Relaxed structures: Ti2Pt2GeSi

One point defect at a time was put into Ti2Pt2GeSi: Pt-on-Si antisite (site 1 of 2); Ge vacancy (site 2 of 2). The perfect cell has 48 atoms. Its lattice was held, and the atoms relaxed.

Ti2Pt2GeSi (R3m), relaxed in r2SCAN:
{"group": "R3m", "cell": {"a": 4.176, "c": 40.95}, "sites": [["Ge", "3a", 0, 0, 0.7503], ["Ge", "3a", 0, 0, 0.9994], ["Pt", "3a", 0, 0, 0.1876], ["Pt", "3a", 0, 0, 0.439], ["Pt", "3a", 0, 0, 0.6874], ["Pt", "3a", 0, 0, 0.9361], ["Si", "3a", 0, 0, 0.2496], ["Si", "3a", 0, 0, 0.5005], ["Ti", "3a", 0, 0, 0.1257], ["Ti", "3a", 0, 0, 0.3754], ["Ti", "3a", 0, 0, 0.6243], ["Ti", "3a", 0, 0, 0.8746]]}

Ti2Pt2GeSi (R3m), relaxed in PBEsol:
{"group": "R3m", "cell": {"a": 4.157, "c": 40.761}, "sites": [["Ge", "3a", 0, 0, 0.7503], ["Ge", "3a", 0, 0, 0.9994], ["Pt", "3a", 0, 0, 0.1876], ["Pt", "3a", 0, 0, 0.439], ["Pt", "3a", 0, 0, 0.6874], ["Pt", "3a", 0, 0, 0.9361], ["Si", "3a", 0, 0, 0.2496], ["Si", "3a", 0, 0, 0.5005], ["Ti", "3a", 0, 0, 0.1257], ["Ti", "3a", 0, 0, 0.3754], ["Ti", "3a", 0, 0, 0.6243], ["Ti", "3a", 0, 0, 0.8746]]}

A neutral Pt-on-Si antisite (site 1 of 2) in Ti2Pt2GeSi (R3m), 48-atom cell, relaxed in r2SCAN:
{"group": "R3m", "cell": {"a": 8.352, "c": 40.95}, "sites": [["Ge", "3a", 0, 0, 0.5009], ["Ge", "3a", 0, 0, 0.7491], ["Ge", "9b", 0.0003, 0.5002, 0.7499], ["Ge", "9b", 0.1669, 0.3338, 0.8333], ["Pt", "3a", 0, 0, 0.0611], ["Pt", "3a", 0, 0, 0.2492], ["Pt", "3a", 0, 0, 0.316], ["Pt", "3a", 0, 0, 0.564], ["Pt", "3a", 0, 0, 0.8113], ["Pt", "9b", 0.0197, 0.5098, 0.5629], ["Pt", "9b", 0.1668, 0.3336, 0.1461], ["Pt", "9b", 0.1669, 0.3337, 0.3944], ["Pt", "9b", 0.1672, 0.3343, 0.6458], ["Si", "3a", 0, 0, 0.9996], ["Si", "9b", 0.0016, 0.5008, 0.2505], ["Si", "9b", 0.168, 0.336, 0.333], ["Ti", "3a", 0, 0, 0.1248], ["Ti", "3a", 0, 0, 0.375], ["Ti", "3a", 0, 0, 0.6255], ["Ti", "3a", 0, 0, 0.874], ["Ti", "9b", 0.001, 0.5005, 0.1246], ["Ti", "9b", 0.0018, 0.5009, 0.8765], ["Ti", "9b", 0.1668, 0.3336, 0.9585], ["Ti", "9b", 0.1669, 0.3338, 0.7077]]}

A neutral Pt-on-Si antisite (site 1 of 2) in Ti2Pt2GeSi (R3m), 48-atom cell, relaxed in PBEsol:
{"group": "R3m", "cell": {"a": 8.314, "c": 40.761}, "sites": [["Ge", "3a", 0, 0, 0.5009], ["Ge", "3a", 0, 0, 0.7491], ["Ge", "9b", 0.0004, 0.5002, 0.7499], ["Ge", "9b", 0.1668, 0.3337, 0.8333], ["Pt", "3a", 0, 0, 0.0611], ["Pt", "3a", 0, 0, 0.2494], ["Pt", "3a", 0, 0, 0.316], ["Pt", "3a", 0, 0, 0.564], ["Pt", "3a", 0, 0, 0.8113], ["Pt", "9b", 0.0193, 0.5097, 0.5629], ["Pt", "9b", 0.1668, 0.3336, 0.1461], ["Pt", "9b", 0.1669, 0.3338, 0.3944], ["Pt", "9b", 0.1672, 0.3344, 0.6457], ["Si", "3a", 0, 0, 0.9995], ["Si", "9b", 0.0018, 0.5009, 0.2505], ["Si", "9b", 0.168, 0.336, 0.333], ["Ti", "3a", 0, 0, 0.1248], ["Ti", "3a", 0, 0, 0.3752], ["Ti", "3a", 0, 0, 0.6255], ["Ti", "3a", 0, 0, 0.8739], ["Ti", "9b", 0.0011, 0.5006, 0.1246], ["Ti", "9b", 0.0021, 0.501, 0.8764], ["Ti", "9b", 0.1669, 0.3338, 0.7077], ["Ti", "9b", 0.1671, 0.3343, 0.9585]]}

A neutral Ge vacancy (site 2 of 2) in Ti2Pt2GeSi (R3m), 48-atom cell, spin-polarized, relaxed in r2SCAN:
{"group": "R3m", "cell": {"a": 8.352, "c": 40.95}, "sites": [["Ge", "3a", 0, 0, 0.5005], ["Ge", "9b", 0.0041, 0.502, 0.7502], ["Ge", "9b", 0.1673, 0.3346, 0.8335], ["Pt", "3a", 0, 0, 0.0605], ["Pt", "3a", 0, 0, 0.3129], ["Pt", "3a", 0, 0, 0.5639], ["Pt", "3a", 0, 0, 0.8129], ["Pt", "9b", 0.0003, 0.5002, 0.5638], ["Pt", "9b", 0.0041, 0.502, 0.0607], ["Pt", "9b", 0.1668, 0.3336, 0.1461], ["Pt", "9b", 0.1668, 0.3336, 0.6457], ["Si", "3a", 0, 0, 0.2504], ["Si", "3a", 0, 0, 0.9994], ["Si", "9b", 0.1669, 0.3337, 0.5837], ["Si", "9b", 0.1682, 0.3364, 0.3327], ["Ti", "3a", 0, 0, 0.1246], ["Ti", "3a", 0, 0, 0.3749], ["Ti", "3a", 0, 0, 0.6253], ["Ti", "3a", 0, 0, 0.875], ["Ti", "9b", 0.0006, 0.5003, 0.3745], ["Ti", "9b", 0.1669, 0.3337, 0.209], ["Ti", "9b", 0.1669, 0.3338, 0.9588], ["Ti", "9b", 0.1671, 0.3342, 0.4579]]}

A neutral Ge vacancy (site 2 of 2) in Ti2Pt2GeSi (R3m), 48-atom cell, spin-polarized, relaxed in PBEsol:
{"group": "R3m", "cell": {"a": 8.314, "c": 40.761}, "sites": [["Ge", "3a", 0, 0, 0.5006], ["Ge", "9b", 0.0041, 0.5021, 0.7502], ["Ge", "9b", 0.1672, 0.3344, 0.8335], ["Pt", "3a", 0, 0, 0.0605], ["Pt", "3a", 0, 0, 0.3129], ["Pt", "3a", 0, 0, 0.564], ["Pt", "3a", 0, 0, 0.8124], ["Pt", "9b", 0.0005, 0.5003, 0.5638], ["Pt", "9b", 0.0034, 0.5017, 0.0609], ["Pt", "9b", 0.1668, 0.3336, 0.6457], ["Pt", "9b", 0.1669, 0.3337, 0.1462], ["Si", "3a", 0, 0, 0.2504], ["Si", "3a", 0, 0, 0.9994], ["Si", "9b", 0.1669, 0.3339, 0.5837], ["Si", "9b", 0.1681, 0.3361, 0.3327], ["Ti", "3a", 0, 0, 0.1246], ["Ti", "3a", 0, 0, 0.375], ["Ti", "3a", 0, 0, 0.6253], ["Ti", "3a", 0, 0, 0.8748], ["Ti", "9b", 0.0006, 0.5003, 0.3745], ["Ti", "9b", 0.1667, 0.3335, 0.4579], ["Ti", "9b", 0.1669, 0.3337, 0.209], ["Ti", "9b", 0.167, 0.3339, 0.9588]]}
